Crystal record: Y2HfO3 (I4/mmm)

This crystal was derived from Y2HfN3 (I4/mmm) by replacing N by O.

How was it computed?
r2SCAN: meta-GGA DFT (our DFT code), gave the structure
HSE06: hybrid DFT (our DFT code), relaxed for itself

Computing times, on virtual CPUs of a shared AMD EPYC server
Method | k-points | One run
r2SCAN (our DFT code) | 11×11×11 | 54 s on 1 CPU
revTPSS (VASP) | 11×11×11 | not given
rMS-RPBEl (VASP) | 11×11×11 | not given
HSE06 (our DFT code) | 9×9×9 | 33 s on 6 CPUs
HISS (our DFT code) | 9×9×9 | 41 s on 6 CPUs
One run is the wall time to compute the 6-atom cell from scratch, at fixed geometry with those k-points, plus any analysis of its bands, orbitals and charges, which differs between methods.

A machine-learned potential finds that this structure, once disturbed, distorts and gains at least 119 meV per atom. The plasma energy is the unscreened one, from the bands' slopes on the Fermi surface, which was sampled on a fine grid of its own, and not on the k-mesh. It is not the plasmon's energy, which is shifted by transitions between bands. Among metals that have been measured, Drude fits to optical data mostly come within 10% of such values for simple and noble metals. They are up to about 40% lower for transition metals and their compounds, and lower still for strongly correlated ones. The mean over directions is a root mean square, and can be far from the value in any one direction: here the values in the basal plane and along c differ by a factor of up to 2.8. Spin-orbit coupling can matter with Hf: in tests on metals with 5d elements, it lowered the plasma energy by 5% typically and 17% at most. The product ρλ of resistivity and mean free path follows from the Fermi surface alone, which was sampled on a fine grid of its own, and not on the k-mesh. It assumes one mean free path λ for all electrons, and gives neither ρ nor λ by itself. The smaller it is, the less resistivity a thin film's or wire's surfaces add. As a guide to real films it is rough: among metals that have been measured, fits to resistivity against thickness match it for some, and are larger for most, at times tenfold. The mean over directions is a harmonic one, and can be far from the value in any one direction: here the values in the basal plane and along c differ by a factor of up to 4.7. Spin-orbit coupling can matter with Hf: in tests on W and Pt, it raised ρλ by 10 to 25%. HSE06 tends to make a metal's bands too wide and its moments too large, so a GGA is often nearer to measurement.

Where are the atoms?
The crystal is tetragonal (I4/mmm). Its primitive cell in POSCAR format:
Y2HfO3
1.0
0 -3.3336 0
-3.3336 0 0
1.6668 -1.6668 -7.2079
O Y Hf
3 2 1
Direct
0.5 0.5 0
0.1756 0.8244 0.6489
0.8244 0.1756 0.3511
0.3436 0.6564 0.3128
0.6564 0.3436 0.6872
0 0 0

What is known of its stability?
At 0 K, PBEsol in our DFT code finds no imaginary vibration at the zone centre, though the machine-learned potential MACE-MPA-0 finds it unstable, with imaginary vibration in a supercell of 24 atoms (down to 166i cm⁻¹).

What does the calculation predict?
Property | r2SCAN | HSE06
Formation energy (eV/atom) | −2.687 | −2.509
Volume per atom (Å³) | 13.35 | 13.21
Drude plasma energy (mean over directions), in eV | 5.48 | n/a
Resistivity times mean free path, ρλ (mean over directions), in 10⁻¹⁶ Ω m² | 12.5 | n/a

It has no band gap in r2SCAN, and the states at the Fermi level are mainly Hf d and Y d. It has none in HSE06 or HISS either. PBEsol in our DFT code disagrees on the resistivity times mean free path, ρλ (mean over directions), giving 7.6 × 10⁻¹⁶ Ω m².